Relaxed structures: Nb2Co2In

In Nb2Co2In, every Co atom was replaced by Fe, Ni or Ir. Each began in the structure of Nb2Co2In, and the atoms and the lattice relaxed within its symmetry.

Nb2Co2In (P4/mbm), relaxed in BEEF-vdW (VASP):
{"group": "P4/mbm", "cell": {"a": 7.092, "c": 3.096}, "sites": [["Co", "4h", 0.126, 0.374, 0.5], ["In", "2b", 0, 0, 0.5], ["Nb", "4g", 0.168, 0.668, 0]]}

Nb2Fe2In (P4/mbm), relaxed in r2SCAN (VASP):
{"group": "P4/mbm", "cell": {"a": 7.112, "c": 3.017}, "sites": [["Fe", "4h", 0.1315, 0.3685, 0.5], ["In", "2b", 0, 0, 0.5], ["Nb", "4g", 0.1628, 0.6628, 0]]}

Nb2Fe2In (P4/mbm), relaxed in BEEF-vdW (VASP):
{"group": "P4/mbm", "cell": {"a": 7.17, "c": 3.041}, "sites": [["Fe", "4h", 0.1308, 0.3692, 0.5], ["In", "2b", 0, 0, 0.5], ["Nb", "4g", 0.1629, 0.6629, 0]]}

Nb2Ni2In (P4/mbm), unstable to distortion according to a learned potential, relaxed in PBEsol (VASP):
{"group": "P4/mbm", "cell": {"a": 6.937, "c": 3.149}, "sites": [["In", "2b", 0, 0, 0.5], ["Nb", "4g", 0.1701, 0.6701, 0], ["Ni", "4h", 0.1229, 0.3771, 0.5]]}

Nb2Ni2In (P4/mbm), unstable to distortion according to a learned potential, relaxed in BEEF-vdW (VASP):
{"group": "P4/mbm", "cell": {"a": 7.087, "c": 3.166}, "sites": [["In", "2b", 0, 0, 0.5], ["Nb", "4g", 0.1697, 0.6697, 0], ["Ni", "4h", 0.1231, 0.3769, 0.5]]}

Nb2Ir2In (P4/mbm), relaxed in PBEsol (VASP):
{"group": "P4/mbm", "cell": {"a": 7.661, "c": 2.923}, "sites": [["In", "2b", 0, 0, 0.5], ["Ir", "4h", 0.1286, 0.3714, 0.5], ["Nb", "4g", 0.1642, 0.6642, 0]]}

Nb2Ir2In (P4/mbm), relaxed in BEEF-vdW (VASP):
{"group": "P4/mbm", "cell": {"a": 7.764, "c": 2.963}, "sites": [["In", "2b", 0, 0, 0.5], ["Ir", "4h", 0.1288, 0.3712, 0.5], ["Nb", "4g", 0.1636, 0.6636, 0]]}

Nb2Ir2In (P4/mbm), held on the lattice of Nb2Co2In, relaxed in r2SCAN (VASP):
{"group": "P4/mbm", "cell": {"a": 7.026, "c": 3.07}, "sites": [["In", "2b", 0, 0, 0.5], ["Ir", "4h", 0.1303, 0.3697, 0.5], ["Nb", "4g", 0.1701, 0.6701, 0]]}

Nb2Ir2In (P4/mbm), held on the lattice of Nb2Co2In, relaxed in PBEsol (VASP):
{"group": "P4/mbm", "cell": {"a": 6.978, "c": 3.054}, "sites": [["In", "2b", 0, 0, 0.5], ["Ir", "4h", 0.1302, 0.3698, 0.5], ["Nb", "4g", 0.17, 0.67, 0]]}

Nb2Ir2In (P4/mbm), held on the lattice of Nb2Co2In, relaxed in BEEF-vdW (VASP):
{"group": "P4/mbm", "cell": {"a": 7.092, "c": 3.096}, "sites": [["In", "2b", 0, 0, 0.5], ["Ir", "4h", 0.1301, 0.3699, 0.5], ["Nb", "4g", 0.1699, 0.6699, 0]]}
